Sc2IrPt (P4/mmm)

The starting structure is a calculated one from the Alexandria database (agm003192546).

We optimised the atoms and lattice with plane-wave r2SCAN in our DFT code, keeping the symmetry. We then ran the hybrid HSE06 (our DFT code) on the result. For comparison we relaxed it with PBEsol (our DFT code) and the machine-learned potential MACE-MPA-0.

Computing times, on virtual CPUs of a shared AMD EPYC server
Method | k-points | One run
r2SCAN (our DFT code) | 11×11×5 | 18 s on 1 CPU
r2SCAN (VASP) | 11×11×5 | not given
PBEsol (our DFT code) | 11×11×5 | 12 s on 1 CPU
r2SCAN+SOC (our DFT code) | 11×11×5 | 94 s on 1 CPU
HSE06 (our DFT code) | 10×10×5 | 32 s on 4 CPUs
HISS (our DFT code) | 10×10×5 | 36 s on 4 CPUs
MACE-MPA-0 | n/a | under 1 s on 1 CPU
One run is the wall time to compute the 4-atom cell from scratch, at fixed geometry with those k-points, plus any analysis of its bands, orbitals and charges, which differs between methods.

The Fermi velocity is from interpolated bands, which at times puts it 10 to 20% too low. HSE06 tends to make a metal's bands too wide and its moments too large, so a GGA is often nearer to measurement. The density of states is a broadened average over interpolated bands, and can be 20% or more from the value at the Fermi level itself.

{"space_group": "P4/mmm (No. 123)", "abc_angstrom": [3.234, 3.234, 6.55], "angles": [90, 90, 90], "sites": [["Sc", "2g", 0, 0, 0.2477], ["Ir", "1c", 0.5, 0.5, 0], ["Pt", "1d", 0.5, 0.5, 0.5]]}

Property | r2SCAN | HSE06 | PBEsol | MACE-MPA-0
Formation energy (eV/atom) | −1.230 | n/a | −1.106 | −1.133
Volume per atom (Å³) | 17.13 | n/a | 16.76 | 17.32
Bulk modulus (GPa) | n/a | n/a | 166 | 152
Density of states at E_F (states/eV per atom) | 0.40 | 0.35 | 0.46 | n/a
Highest phonon at Γ (cm⁻¹) | n/a | n/a | 320 | 282
Mean Fermi velocity (10⁵ m/s) | 6.6 | 7.7 | 5.8 | n/a

It has no band gap in r2SCAN. It has none in HSE06 or HISS either. With 14×14×7 k-points in place of 11×11×5, r2SCAN gives a density of states at E_F of 0.50 states/eV per atom.

At 0 K, PBEsol finds no imaginary vibration at the zone centre.